Relaxed structures: Pt2Ga2Al

In Pt2Ga2Al, one Ga atom in 18 was replaced by Si or Sn. All runs used one cell of 45 atoms, in which the atoms and the lattice relaxed.

Pt2Ga2Al (P-3m1), relaxed in PBEsol:
{"group": "P-3m1", "cell": {"a": 4.24, "c": 5.163}, "sites": [["Al", "1a", 0, 0, 0], ["Ga", "2d", "1/3", "2/3", 0.3568], ["Pt", "2d", "1/3", "2/3", 0.8415]]}

Pt2Ga2Al (P-3m1), relaxed in HSE06:
{"group": "P-3m1", "cell": {"a": 4.252, "c": 5.17}, "sites": [["Al", "1a", 0, 0, 0], ["Ga", "2d", "1/3", "2/3", 0.3575], ["Pt", "2d", "1/3", "2/3", 0.8431]]}

Pt2Ga2Al (P-3m1), relaxed in HISS:
{"group": "P-3m1", "cell": {"a": 4.238, "c": 5.139}, "sites": [["Al", "1a", 0, 0, 0], ["Ga", "2d", "1/3", "2/3", 0.3577], ["Pt", "2d", "1/3", "2/3", 0.8437]]}

Si substituting for Ga in Pt2Ga2Al (P-3m1), 1 in 18, relaxed in r2SCAN:
{"group": "R3m", "cell": {"a": 12.747, "c": 15.481}, "sites": [["Al", "9b", 0.2216, 0.4431, 0.4433], ["Al", "9b", 0.2219, 0.4437, 0.7779], ["Al", "9b", 0.2219, 0.111, 0.4452], ["Ga", "3a", 0, 0, 0.2281], ["Ga", "3a", 0, 0, 0.5622], ["Ga", "9b", 0.1079, 0.554, 0.6602], ["Ga", "9b", 0.1107, 0.2215, 0.3258], ["Ga", "9b", 0.111, 0.5555, 0.3261], ["Ga", "18c", 0.0001, 0.3335, 0.2299], ["Pt", "3a", 0, 0, 0.0498], ["Pt", "3a", 0, 0, 0.3902], ["Pt", "3a", 0, 0, 0.7232], ["Pt", "9b", 0.1065, 0.213, 0.8335], ["Pt", "9b", 0.1102, 0.2204, 0.164], ["Pt", "9b", 0.1109, 0.2217, 0.498], ["Pt", "18c", 0.0005, 0.3327, 0.7252], ["Si", "3a", 0, 0, 0.8938]]}

Si substituting for Ga in Pt2Ga2Al (P-3m1), 1 in 18, relaxed in PBEsol:
{"group": "R3m", "cell": {"a": 12.736, "c": 15.436}, "sites": [["Al", "9b", 0.2215, 0.443, 0.11], ["Al", "9b", 0.2218, 0.4436, 0.4446], ["Al", "9b", 0.222, 0.111, 0.1119], ["Ga", "3a", 0, 0, 0.2294], ["Ga", "3a", 0, 0, 0.8951], ["Ga", "9b", 0.1081, 0.5541, 0.3265], ["Ga", "9b", 0.1107, 0.2214, 0.992], ["Ga", "9b", 0.1109, 0.5554, 0.9925], ["Ga", "18c", 0.0001, 0.3332, 0.2303], ["Pt", "3a", 0, 0, 0.0577], ["Pt", "3a", 0, 0, 0.3909], ["Pt", "3a", 0, 0, 0.7175], ["Pt", "9b", 0.1069, 0.2138, 0.4992], ["Pt", "9b", 0.1102, 0.2203, 0.8298], ["Pt", "9b", 0.1108, 0.2217, 0.1639], ["Pt", "18c", 0.0003, 0.3327, 0.3926], ["Si", "3a", 0, 0, 0.5606]]}

Si substituting for Ga in Pt2Ga2Al (P-3m1), 1 in 18, relaxed in HSE06:
{"group": "R3m", "cell": {"a": 12.764, "c": 15.45}, "sites": [["Al", "9b", 0.2215, 0.443, 0.4434], ["Al", "9b", 0.2218, 0.4436, 0.7779], ["Al", "9b", 0.222, 0.111, 0.4452], ["Ga", "3a", 0, 0, 0.2284], ["Ga", "3a", 0, 0, 0.5628], ["Ga", "9b", 0.1081, 0.5541, 0.6596], ["Ga", "9b", 0.1107, 0.2214, 0.3252], ["Ga", "9b", 0.1111, 0.2221, 0.659], ["Ga", "18c", 0, 0.333, 0.5638], ["Pt", "3a", 0, 0, 0.0508], ["Pt", "3a", 0, 0, 0.3913], ["Pt", "3a", 0, 0, 0.7245], ["Pt", "9b", 0.1064, 0.2128, 0.8323], ["Pt", "9b", 0.1101, 0.2202, 0.1627], ["Pt", "9b", 0.1108, 0.2216, 0.4967], ["Pt", "18c", 0.0006, 0.3345, 0.3932], ["Si", "3a", 0, 0, 0.8941]]}

Si substituting for Ga in Pt2Ga2Al (P-3m1), 1 in 18, relaxed in HISS:
{"group": "R3m", "cell": {"a": 12.724, "c": 15.355}, "sites": [["Al", "9b", 0.2215, 0.443, 0.1101], ["Al", "9b", 0.2218, 0.4436, 0.4446], ["Al", "9b", 0.2219, 0.111, 0.1119], ["Ga", "3a", 0, 0, 0.2295], ["Ga", "3a", 0, 0, 0.8951], ["Ga", "9b", 0.1081, 0.554, 0.3261], ["Ga", "9b", 0.1107, 0.2214, 0.9918], ["Ga", "9b", 0.111, 0.2221, 0.3256], ["Ga", "18c", 0.0004, 0.3337, 0.8973], ["Pt", "3a", 0, 0, 0.0582], ["Pt", "3a", 0, 0, 0.3914], ["Pt", "3a", 0, 0, 0.7178], ["Pt", "9b", 0.1065, 0.2131, 0.4987], ["Pt", "9b", 0.1101, 0.2202, 0.8292], ["Pt", "9b", 0.1108, 0.2216, 0.1631], ["Pt", "18c", 0.0006, 0.3346, 0.0601], ["Si", "3a", 0, 0, 0.5607]]}

Sn substituting for Ga in Pt2Ga2Al (P-3m1), 1 in 18, relaxed in r2SCAN:
{"group": "R3m", "cell": {"a": 12.788, "c": 15.572}, "sites": [["Al", "9b", 0.2215, 0.1108, 0.4459], ["Al", "9b", 0.2216, 0.1108, 0.1115], ["Al", "9b", 0.2219, 0.4438, 0.4402], ["Ga", "3a", 0, 0, 0.2316], ["Ga", "3a", 0, 0, 0.5606], ["Ga", "9b", 0.1011, 0.5505, 0.6608], ["Ga", "9b", 0.1098, 0.5549, 0.3251], ["Ga", "9b", 0.111, 0.222, 0.3262], ["Ga", "18c", 0.0014, 0.3343, 0.2294], ["Pt", "3a", 0, 0, 0.066], ["Pt", "3a", 0, 0, 0.391], ["Pt", "3a", 0, 0, 0.7199], ["Pt", "9b", 0.1085, 0.5543, 0.4974], ["Pt", "9b", 0.109, 0.5545, 0.8323], ["Pt", "9b", 0.1105, 0.5552, 0.1639], ["Pt", "18c", 0.0002, 0.3337, 0.3909], ["Sn", "3a", 0, 0, 0.8994]]}

Sn substituting for Ga in Pt2Ga2Al (P-3m1), 1 in 18, relaxed in PBEsol:
{"group": "R3m", "cell": {"a": 12.776, "c": 15.528}, "sites": [["Al", "9b", 0.2216, 0.1108, 0.1126], ["Al", "9b", 0.2216, 0.1108, 0.7781], ["Al", "9b", 0.222, 0.4439, 0.107], ["Ga", "3a", 0, 0, 0.2277], ["Ga", "3a", 0, 0, 0.8988], ["Ga", "9b", 0.101, 0.5505, 0.327], ["Ga", "9b", 0.1098, 0.5549, 0.9914], ["Ga", "9b", 0.111, 0.222, 0.9925], ["Ga", "18c", 0.0014, 0.3343, 0.8964], ["Pt", "3a", 0, 0, 0.0586], ["Pt", "3a", 0, 0, 0.3874], ["Pt", "3a", 0, 0, 0.7335], ["Pt", "9b", 0.1087, 0.5544, 0.1631], ["Pt", "9b", 0.1092, 0.5546, 0.4981], ["Pt", "9b", 0.1105, 0.5552, 0.8299], ["Pt", "18c", 0.0001, 0.3337, 0.0583], ["Sn", "3a", 0, 0, 0.5666]]}

Sn substituting for Ga in Pt2Ga2Al (P-3m1), 1 in 18, relaxed in HSE06:
{"group": "R3m", "cell": {"a": 12.803, "c": 15.543}, "sites": [["Al", "9b", 0.2213, 0.1107, 0.1127], ["Al", "9b", 0.2216, 0.1108, 0.7782], ["Al", "9b", 0.2218, 0.4436, 0.107], ["Ga", "3a", 0, 0, 0.2281], ["Ga", "3a", 0, 0, 0.8987], ["Ga", "9b", 0.1007, 0.5503, 0.3268], ["Ga", "9b", 0.1099, 0.555, 0.9913], ["Ga", "9b", 0.111, 0.222, 0.9923], ["Ga", "18c", 0.0015, 0.3343, 0.8965], ["Pt", "3a", 0, 0, 0.0589], ["Pt", "3a", 0, 0, 0.3882], ["Pt", "3a", 0, 0, 0.7336], ["Pt", "9b", 0.1088, 0.5544, 0.4976], ["Pt", "9b", 0.1093, 0.5547, 0.1629], ["Pt", "9b", 0.1105, 0.5553, 0.8294], ["Pt", "18c", 0.0001, 0.3337, 0.0588], ["Sn", "3a", 0, 0, 0.5666]]}

Sn substituting for Ga in Pt2Ga2Al (P-3m1), 1 in 18, relaxed in HISS:
{"group": "R3m", "cell": {"a": 12.764, "c": 15.445}, "sites": [["Al", "9b", 0.2214, 0.1107, 0.1128], ["Al", "9b", 0.2216, 0.1108, 0.7781], ["Al", "9b", 0.2217, 0.4435, 0.107], ["Ga", "3a", 0, 0, 0.2282], ["Ga", "3a", 0, 0, 0.8987], ["Ga", "9b", 0.1006, 0.5503, 0.3267], ["Ga", "9b", 0.1099, 0.5549, 0.9912], ["Ga", "9b", 0.111, 0.2219, 0.9923], ["Ga", "18c", 0.0016, 0.3343, 0.8966], ["Pt", "3a", 0, 0, 0.0591], ["Pt", "3a", 0, 0, 0.3884], ["Pt", "3a", 0, 0, 0.7335], ["Pt", "9b", 0.1089, 0.5544, 0.4974], ["Pt", "9b", 0.1096, 0.5548, 0.1627], ["Pt", "9b", 0.1105, 0.5553, 0.8292], ["Pt", "18c", 0, 0.3337, 0.059], ["Sn", "3a", 0, 0, 0.5666]]}
